Relaxed structures: Ti2Pd

In Ti2Pd, one Pd atom in 9 was replaced by Cd or Pb. All runs used one cell of 27 atoms, in which the atoms and the lattice relaxed.

Cd substituting for Pd in Ti2Pd (I4/mmm), 1 in 9, relaxed in r2SCAN:
{"group": "I4/mmm", "cell": {"a": 9.249, "c": 10.213}, "sites": [["Cd", "2a", 0, 0, 0], ["Pd", "8h", 0.1681, 0.1681, 0.5], ["Pd", "8i", 0, 0.3312, 0], ["Ti", "4e", 0, 0, 0.3412], ["Ti", "16m", 0.1677, 0.1677, 0.1697], ["Ti", "16n", 0, 0.3348, 0.338]]}

Cd substituting for Pd in Ti2Pd (I4/mmm), 1 in 9, relaxed in PBEsol:
{"group": "I4/mmm", "cell": {"a": 9.224, "c": 10.016}, "sites": [["Cd", "2a", 0, 0, 0], ["Pd", "8h", 0.1678, 0.1678, 0.5], ["Pd", "8i", 0, 0.3319, 0], ["Ti", "4e", 0, 0, 0.3401], ["Ti", "16m", 0.1681, 0.1681, 0.1691], ["Ti", "16n", 0, 0.3344, 0.3376]]}

Pb substituting for Pd in Ti2Pd (I4/mmm), 1 in 9, relaxed in r2SCAN:
{"group": "I4/mmm", "cell": {"a": 9.348, "c": 10.095}, "sites": [["Pb", "2a", 0, 0, 0], ["Pd", "8h", 0.1644, 0.1644, 0.5], ["Pd", "8i", 0, 0.336, 0], ["Ti", "4e", 0, 0, 0.3355], ["Ti", "16m", 0.1709, 0.1709, 0.1676], ["Ti", "16n", 0, 0.334, 0.3367]]}

Pb substituting for Pd in Ti2Pd (I4/mmm), 1 in 9, relaxed in PBEsol:
{"group": "I4/mmm", "cell": {"a": 9.331, "c": 9.884}, "sites": [["Pb", "2a", 0, 0, 0], ["Pd", "8h", 0.1628, 0.1628, 0.5], ["Pd", "8i", 0, 0.3389, 0], ["Ti", "4e", 0, 0, 0.3322], ["Ti", "16m", 0.1717, 0.1717, 0.1659], ["Ti", "16n", 0, 0.3331, 0.3357]]}
